Relaxed structures: V

In pure V, a fraction x of the V atoms was replaced by Ta. Every composition used one cell of 4 atoms, and the atoms and the lattice relaxed.

TaV3 (Fm-3m), relaxed in LDA (ABINIT):
{"group": "Fm-3m", "cell": {"a": 6.032}, "sites": [["Ta", "4a", 0, 0, 0], ["V", "4b", 0, 0, 0.5], ["V", "8c", 0.25, 0.25, 0.25]]}

TaV (Pm-3m), relaxed in LDA (ABINIT):
{"group": "Pm-3m", "cell": {"a": 3.096}, "sites": [["Ta", "1a", 0, 0, 0], ["V", "1b", 0.5, 0.5, 0.5]]}

TaV (Pm-3m), relaxed in r2SCAN (GPAW):
{"group": "Pm-3m", "cell": {"a": 3.166}, "sites": [["Ta", "1a", 0, 0, 0], ["V", "1b", 0.5, 0.5, 0.5]]}

Ta3V (Fm-3m), relaxed in LDA (ABINIT):
{"group": "Fm-3m", "cell": {"a": 6.353}, "sites": [["Ta", "4a", 0, 0, 0], ["Ta", "8c", 0.25, 0.25, 0.25], ["V", "4b", 0, 0, 0.5]]}
